Relaxed structures: Sc5P4O

In Sc5P4O, one Sc atom in 15 (13-fold site) was replaced by V or La. All runs used one cell of 30 atoms, in which the atoms and the lattice relaxed.

Sc5P4O (I4), relaxed in PBEsol (VASP):
{"group": "I4", "cell": {"a": 8.055, "c": 5.212}, "sites": [["O", "2a", 0, 0, 0.392], ["P", "8c", 0.0944, 0.3008, 0.9356], ["Sc", "2a", 0, 0, 0.9959], ["Sc", "8c", 0.0981, 0.2849, 0.4354]]}

V substituting for Sc (13-fold site) in Sc5P4O (I4), 1 in 15, spin-polarized, relaxed in r2SCAN (VASP):
{"group": "I4", "cell": {"a": 8.106, "c": 15.843}, "sites": [["O", "2a", 0, 0, 0.1375], ["O", "2a", 0, 0, 0.4633], ["O", "2a", 0, 0, 0.7932], ["P", "8c", 0.0941, 0.3013, 0.6447], ["P", "8c", 0.0943, 0.3007, 0.3118], ["P", "8c", 0.0946, 0.29, 0.9784], ["Sc", "2a", 0, 0, 0.333], ["Sc", "2a", 0, 0, 0.6636], ["Sc", "8c", 0.0938, 0.2908, 0.4787], ["Sc", "8c", 0.0967, 0.28, 0.1438], ["Sc", "8c", 0.0975, 0.2842, 0.8115], ["V", "2a", 0, 0, 0.0055]]}

V substituting for Sc (13-fold site) in Sc5P4O (I4), 1 in 15, spin-polarized, relaxed in PBEsol (VASP):
{"group": "I4", "cell": {"a": 7.995, "c": 15.644}, "sites": [["O", "2a", 0, 0, 0.1355], ["O", "2a", 0, 0, 0.4648], ["O", "2a", 0, 0, 0.792], ["P", "8c", 0.0926, 0.3024, 0.312], ["P", "8c", 0.0927, 0.3032, 0.6448], ["P", "8c", 0.0935, 0.2864, 0.9786], ["Sc", "2a", 0, 0, 0.3326], ["Sc", "2a", 0, 0, 0.6609], ["Sc", "8c", 0.0912, 0.29, 0.4788], ["Sc", "8c", 0.0978, 0.2807, 0.8113], ["Sc", "8c", 0.0982, 0.2793, 0.1441], ["V", "2a", 0, 0, 0.0077]]}

La substituting for Sc (13-fold site) in Sc5P4O (I4), 1 in 15, relaxed in r2SCAN (VASP):
30
Lattice="-0.0266 8.324 -0.0073 8.3598 -0.0266 0.0009 -4.1675 -4.1418 -7.887" pbc="T T T"
P -1.523 -3.325 -7.552
Sc 2.35 0.884 -7.551
P -3.371 1.533 -7.563
Sc -0.912 2.386 -7.57
Sc 0.828 -2.263 -7.505
P 3.338 -1.485 -7.528
Sc -2.304 -0.834 -7.527
P 1.467 3.35 -7.54
La 4.127 4.178 -7.532
O -0.068 -0.104 -7.242
Sc -0.05 -0.012 -5.183
P 0.822 -2.476 -4.888
Sc 3.29 -1.527 -4.905
P -2.52 -0.805 -4.912
P 2.441 0.878 -4.906
Sc 4.991 1.739 -4.928
P -0.881 2.461 -4.924
Sc 1.513 3.291 -4.93
Sc -1.764 4.975 -4.906
O 4.441 4.038 -4.808
Sc 4.21 4.165 -2.775
Sc 6.024 -0.748 -2.282
Sc 2.597 0.856 -2.281
P 4.995 1.72 -2.282
Sc -0.822 2.301 -2.271
P 1.712 3.291 -2.308
P 6.65 4.968 -2.286
Sc 0.847 5.698 -2.292
P 3.331 6.624 -2.313
O -0.407 0.207 -2.095

La substituting for Sc (13-fold site) in Sc5P4O (I4), 1 in 15, relaxed in PBEsol (VASP):
30
Lattice="-0.0101 8.1879 -0.001 8.2029 -0.0101 0.0041 -4.1003 -4.088 -7.7966" pbc="T T T"
P -1.473 -3.305 -7.46
P -3.344 1.464 -7.465
Sc -0.889 2.246 -7.462
P 1.424 3.322 -7.453
Sc 0.839 -2.217 -7.428
P 3.296 -1.444 -7.45
Sc -2.263 -0.853 -7.443
Sc 2.209 0.867 -7.45
La 4.067 4.101 -7.436
O -0.017 0 -7.164
Sc -0.036 0.005 -5.062
P -2.476 -0.79 -4.859
Sc 4.893 1.703 -4.861
P -0.846 2.444 -4.86
Sc 1.572 3.261 -4.86
P 0.793 -2.438 -4.841
Sc 3.248 -1.584 -4.846
P 2.415 0.836 -4.844
O 4.232 4.036 -4.756
Sc -1.719 4.906 -4.849
Sc 4.111 4.102 -2.708
Sc 5.914 -0.749 -2.262
Sc 2.473 0.831 -2.252
P 4.892 1.675 -2.254
Sc -0.796 2.263 -2.259
P 1.662 3.269 -2.268
P 6.532 4.876 -2.253
Sc 0.813 5.694 -2.259
P 3.292 6.531 -2.267
O -0.283 0.136 -2.126
